BaSr3Si6 (Amm2)

This crystal was derived from Sr2Si3 (Cmcm) by replacing 25% of the Sr by Ba in an ordered pattern.

How was it computed?
VASP relaxed the cell in r2SCAN, with PBE PAW potentials (Si, Sr_sv, Ba_sv_GW), a 520 eV cutoff, Gaussian smearing of 0.1 eV. That geometry also served for the hybrid HSE06 (VASP). A copy was also relaxed with PBEsol (Quantum ESPRESSO).

Computing times, on virtual CPUs of a shared AMD EPYC server
Method | k-points | One run
r2SCAN (VASP) | 8×7×7 | not given
r2SCAN (GPAW) | 8×7×7 | 12 min on 8 CPUs
PBEsol (Quantum ESPRESSO) | 8×7×7 | not given
HSE06 (VASP) | 8×6×6 | not given
One run is the wall time to compute the 10-atom cell from scratch, at fixed geometry with those k-points, plus any analysis of its bands, orbitals and charges, which differs between methods. HSE06 (VASP) takes its exact exchange from every second k-point along each axis.

A machine-learned potential finds that this structure, once disturbed, distorts and gains at least 6 meV per atom. HSE06 tends to make a metal's bands too wide and its moments too large, so a GGA is often nearer to measurement. The density of states is a broadened average over interpolated bands, and can be 20% or more from the value at the Fermi level itself.

Where are the atoms?
The crystal is orthorhombic (Amm2). Its primitive cell in fractional coordinates:
a, b, c = 4.028, 4.904, 13.088 Å; α, β, γ = 79.2°, 90°, 90°
Si 0.75 0.6178 0.7643
Si 0.25 0.3813 0.2374
Si 0.75 0.5251 0.9499
Si 0.25 0.4773 0.0454
Si 0.75 0.3286 0.3428
Si 0.25 0.6699 0.6602
Ba 0.75 0.9291 0.1418
Sr 0.25 0.0711 0.8578
Sr 0.75 0.2016 0.5969
Sr 0.25 0.7982 0.4035

What is known of its stability?
At 0 K, the machine-learned potential PET-OMat-S finds it unstable, with imaginary vibration at the zone centre (down to 93i cm⁻¹).

What does the calculation predict?
Property | r2SCAN | HSE06 | PBEsol
Formation energy (eV/atom) | −0.455 | n/a | −0.458
Volume per atom (Å³) | 25.39 | n/a | 24.54
Density of states within 0.4 eV of E_F (states/eV per atom) | 0.43 | 0.37 | 0.47

It has no band gap in r2SCAN, and the states at the Fermi level are mainly Si p and Sr d. It has none in HSE06 either.